Computed properties of Hf2Zn2Sn (Cmmm)

Hf2Zn2Sn was derived from Sc2Zn2Sn (Cmmm) by replacing Sc by Hf.

The DFT code relaxed the cell in r2SCAN, with the DFT code's soft PAW datasets, plane waves to 500 eV, Gaussian smearing of 0.1 eV. A copy was also relaxed with the hybrid HSE06.

Computing times, on virtual CPUs of a shared AMD EPYC server
Method | k-points | One run
r2SCAN | 9×9×11 | 80 s on 1 CPU
r2SCAN+rVV10+SOC | 9×9×11 | 2.2 min on 2 CPUs
HSE06 | 7×7×9 | 79 s on 6 CPUs
HSE03 | 7×7×9 | 72 s on 6 CPUs
One run is the wall time to compute the 5-atom cell from scratch, at fixed geometry with those k-points, plus any analysis of its bands, orbitals and charges, which differs between methods.

The plasma energy is the unscreened one, from the bands' slopes on the Fermi surface, which was sampled on a fine grid of its own, and not on the k-mesh. It is not the plasmon's energy, which is shifted by transitions between bands. Among metals that have been measured, Drude fits to optical data mostly come within 10% of such values for simple and noble metals. They are up to about 40% lower for transition metals and their compounds, and lower still for strongly correlated ones. The mean over directions is a root mean square. Spin-orbit coupling can matter with Hf: in tests on metals with 5d elements, it lowered the plasma energy by 5% typically and 17% at most. The resistivity is only the part that phonons cause in a perfect, ordered crystal, by the Boltzmann equation with harmonic phonons and no thermal expansion. In tests, half of 74 compounds measured 1.1 to 2 times r2SCAN's value, or 1.2 to 2.1 times PBEsol's, in part from their defects. A quarter measured more, carbides often several times as much, and a few about a third less than was computed. Spin-orbit coupling is left out, and can matter with Hf: in tests with Ta, W, Re, Ir and Pt, leaving it out put the resistivity 4 to 36% low. The mean over directions is the inverse of the mean conductivity, and is near a polycrystal's value. HSE06 tends to make a metal's bands too wide and its moments too large, so a GGA is often nearer to measurement.

data_Hf2Zn2Sn
_symmetry_space_group_name_H-M 'Cmmm'
_symmetry_Int_Tables_number 65
_cell_length_a 4.266
_cell_length_b 13.351
_cell_length_c 3.219
_cell_angle_alpha 90
_cell_angle_beta 90
_cell_angle_gamma 90
loop_
_atom_site_label
_atom_site_fract_x
_atom_site_fract_y
_atom_site_fract_z
Hf1 0 0.1215 0
Zn1 0 0.2967 0.5
Sn1 0 0.5 0.5

At 0 K, r2SCAN finds no imaginary vibration in a supercell of 180 atoms, though the machine-learned potential PET-OMat-S finds almost no stiffness against one strain.

Property | r2SCAN | HSE06
Formation energy (eV/atom) | −0.291 | −0.275
Volume per atom (Å³) | 18.34 | 18.64
Resistivity from phonons at 300 K (mean over directions), in μΩ cm | 33.0 | n/a
Drude plasma energy (mean over directions), in eV | 3.69 | n/a

It has no band gap in r2SCAN, and the states at the Fermi level are mainly Hf d. It has none in HSE06 or HSE03 either.